Relaxed structures: Ga6SbAs5

Biaxial strain was applied to Ga6SbAs5 in the (11-20) plane. Positive strain is tensile. The atoms and the rest of the lattice relaxed, so that the only stress is the imposed one.

Ga6SbAs5 (P3m1), relaxed in PBEsol (GPAW):
{"group": "P3m1", "cell": {"a": 4.062, "c": 20.112}, "sites": [["As", "1a", 0, 0, 0.6281], ["As", "1a", 0, 0, 0.9548], ["As", "1b", "1/3", "2/3", 0.1183], ["As", "1b", "1/3", "2/3", 0.4647], ["As", "1b", "1/3", "2/3", 0.7915], ["Ga", "1a", 0, 0, 0.1583], ["Ga", "1a", 0, 0, 0.5051], ["Ga", "1a", 0, 0, 0.8315], ["Ga", "1b", "1/3", "2/3", 0.3424], ["Ga", "1b", "1/3", "2/3", 0.6684], ["Ga", "1b", "1/3", "2/3", 0.9948], ["Sb", "1a", 0, 0, 0.2901]]}

Ga6SbAs5 (P3m1), relaxed in MS2 (GPAW):
{"group": "P3m1", "cell": {"a": 4.058, "c": 20.102}, "sites": [["As", "1a", 0, 0, 0.6277], ["As", "1a", 0, 0, 0.9549], ["As", "1b", "1/3", "2/3", 0.1186], ["As", "1b", "1/3", "2/3", 0.4643], ["As", "1b", "1/3", "2/3", 0.7913], ["Ga", "1a", 0, 0, 0.1588], ["Ga", "1a", 0, 0, 0.5046], ["Ga", "1a", 0, 0, 0.8317], ["Ga", "1b", "1/3", "2/3", 0.3419], ["Ga", "1b", "1/3", "2/3", 0.6683], ["Ga", "1b", "1/3", "2/3", 0.9953], ["Sb", "1a", 0, 0, 0.2904]]}

Ga6SbAs5 (P3m1), +1.5% biaxial strain in the (11-20) plane, relaxed in PBEsol (GPAW):
{"group": "Cm", "cell": {"a": 7.141, "b": 4.023, "c": 20.414, "beta": 90.0}, "sites": [["As", "2a", 0.1689, 0.5, 0.8818], ["As", "2a", 0.1693, 0.5, 0.209], ["As", "2a", 0.1694, 0.5, 0.5359], ["As", "2a", 0.4969, 0.5, 0.0454], ["As", "2a", 0.4972, 0.5, 0.3725], ["Ga", "2a", 0.0003, 0, 0.495], ["Ga", "2a", 0.0003, 0, 0.1681], ["Ga", "2a", 0.1658, 0.5, 0.0046], ["Ga", "2a", 0.1661, 0.5, 0.3315], ["Ga", "2a", 0.1684, 0.5, 0.6577], ["Ga", "2a", 0.4999, 0.5, 0.841], ["Sb", "2a", 0.4974, 0.5, 0.7097]]}

Ga6SbAs5 (P3m1), +3% biaxial strain in the (11-20) plane, relaxed in PBEsol (GPAW):
{"group": "Cm", "cell": {"a": 7.247, "b": 3.995, "c": 20.716, "beta": 90.0}, "sites": [["As", "2a", 0.1708, 0.5, 0.882], ["As", "2a", 0.1713, 0.5, 0.2092], ["As", "2a", 0.1715, 0.5, 0.5361], ["As", "2a", 0.4948, 0.5, 0.0457], ["As", "2a", 0.4951, 0.5, 0.3727], ["Ga", "2a", 0.0002, 0, 0.8408], ["Ga", "2a", 0.0006, 0, 0.1679], ["Ga", "2a", 0.0007, 0, 0.4948], ["Ga", "2a", 0.1654, 0.5, 0.0044], ["Ga", "2a", 0.1657, 0.5, 0.3313], ["Ga", "2a", 0.1688, 0.5, 0.6575], ["Sb", "2a", 0.4952, 0.5, 0.7096]]}

Ga6SbAs5 (P3m1), +4.5% biaxial strain in the (11-20) plane, relaxed in PBEsol (GPAW):
{"group": "Cm", "cell": {"a": 7.353, "b": 3.97, "c": 21.017, "beta": 90.0}, "sites": [["As", "2a", 0.1721, 0.5, 0.8823], ["As", "2a", 0.1729, 0.5, 0.2093], ["As", "2a", 0.1734, 0.5, 0.536], ["As", "2a", 0.4928, 0.5, 0.0459], ["As", "2a", 0.4934, 0.5, 0.3727], ["Ga", "2a", 0.0001, 0, 0.841], ["Ga", "2a", 0.0009, 0, 0.168], ["Ga", "2a", 0.0012, 0, 0.4944], ["Ga", "2a", 0.1648, 0.5, 0.0047], ["Ga", "2a", 0.1654, 0.5, 0.3311], ["Ga", "2a", 0.1696, 0.5, 0.657], ["Sb", "2a", 0.4934, 0.5, 0.7095]]}

Ga6SbAs5 (P3m1), +4.5% biaxial strain in the (11-20) plane, relaxed in MS2 (GPAW):
{"group": "Cm", "cell": {"a": 7.345, "b": 3.971, "c": 21.007, "beta": 90.0}, "sites": [["As", "2a", 0.1718, 0.5, 0.8822], ["As", "2a", 0.1723, 0.5, 0.2094], ["As", "2a", 0.1728, 0.5, 0.5362], ["As", "2a", 0.4935, 0.5, 0.0459], ["As", "2a", 0.494, 0.5, 0.3728], ["Ga", "2a", 0.0006, 0, 0.1679], ["Ga", "2a", 0.0009, 0, 0.4946], ["Ga", "2a", 0.1652, 0.5, 0.0044], ["Ga", "2a", 0.1657, 0.5, 0.3312], ["Ga", "2a", 0.1693, 0.5, 0.6573], ["Ga", "2a", 0.5, 0.5, 0.8408], ["Sb", "2a", 0.4938, 0.5, 0.7094]]}

Ga6SbAs5 (P3m1), +4.5% biaxial strain in the (11-20) plane, other dimensions held, relaxed in PBEsol (GPAW):
{"group": "Cm", "cell": {"a": 7.353, "b": 4.062, "c": 21.017, "beta": 90.0}, "sites": [["As", "2a", 0.17, 0.5, 0.8819], ["As", "2a", 0.1706, 0.5, 0.2092], ["As", "2a", 0.1711, 0.5, 0.5361], ["As", "2a", 0.4953, 0.5, 0.0456], ["As", "2a", 0.4958, 0.5, 0.3726], ["Ga", "2a", 0.0001, 0, 0.8409], ["Ga", "2a", 0.0008, 0, 0.1681], ["Ga", "2a", 0.001, 0, 0.4949], ["Ga", "2a", 0.1651, 0.5, 0.0046], ["Ga", "2a", 0.1656, 0.5, 0.3315], ["Ga", "2a", 0.1688, 0.5, 0.6576], ["Sb", "2a", 0.4958, 0.5, 0.709]]}
